Crystal record: VFe2Ni (R-3m)

This crystal was modelled from MnFe2Ni (R-3m; itself made from Fe by substitution) by replacing Mn by V.

Method
r2SCAN: meta-GGA DFT (our DFT code), gave the structure
PBEsol: plane-wave DFT (our DFT code), relaxed for itself

Computing times, on virtual CPUs of a shared AMD EPYC server
Method | k-points | One run
r2SCAN (our DFT code) | 17×17×17 | 3.6 min on 1 CPU
PBEsol (our DFT code) | 17×17×17 | 2.1 min on 1 CPU
r2SCAN (our DFT code, second run) | 17×17×17 | 2.4 min on 1 CPU
PBEsol+DMFT (w2dynamics) | 16×16×16 | not given
One run is the wall time to compute the 4-atom cell from scratch, at fixed geometry with those k-points, plus any analysis of its bands, orbitals and charges, which differs between methods. DMFT's k-points and times are for primitive cells, which can have fewer atoms, and one run covers its bands and all the iterations of its loop.

A machine-learned potential finds that this structure, once disturbed, distorts and gains at least 115 meV per atom. r2SCAN tends to overstate a metal's moments. The density of states is a broadened average over interpolated bands, and can be 20% or more from the value at the Fermi level itself. Bulk VFe2Ni was computed with parallel spins. At its relaxed geometry under PBEsol, the lower of two antiparallel starts ends within 15 meV per magnetic atom, so the true order is left open. That test may not hold for r2SCAN, which finds much larger moments.

Structure
The crystal is trigonal (R-3m). Its primitive cell in JSON:
{"lattice_angstrom": [[-2.5444, 0.0, 0.0], [1.2722, -2.2035, 0.0], [1.2722, 0.7345, 8.5353]], "species": ["V", "Fe", "Fe", "Ni"], "fractional": [[0.0, 0.0, 0.0], [0.4922, 0.2461, 0.7382], [0.5078, 0.7539, 0.2618], [0.0, 0.5, 0.5]]}

Properties
Formation energy (eV/atom): PBEsol gives 0.060
Spin moment per atom (μB): PBEsol gives 0.89
Volume per atom (Å³): PBEsol gives 11.07
Density of states at E_F (states/eV per atom): PBEsol gives 1.27

The machine-learned potential MACE-MPA-0 disagrees on the volume per atom, giving 12.01 Å³. Local-orbital PBEsol in the program SIESTA disagrees on the spin moment per atom, giving 1.15 μB. The hybrid HSE03 in our DFT code has no result, as its electronic state failed the program's own checks. The hybrid HSE06 in our DFT code has no result, as its electronic state failed the program's own checks. Dynamical mean-field theory (PBEsol+DMFT in w2dynamics; U = 6.6 eV and J = 0.82 eV on Fe d; U = 8.5 eV and J = 0.93 eV on Ni d; U = 4.9 eV and J = 0.64 eV on V d) describes the paramagnet at 600 K. Such results depend on U and J. The paramagnet is a metal whose quasiparticles are damped, so its mass enhancement is rough. It has a mass enhancement of 3.1 and unscreened d moments of up to 1.6 μB.

Stability
At 0 K, r2SCAN finds a vibration that is very soft or unstable. In r2SCAN it is unstable against its elements.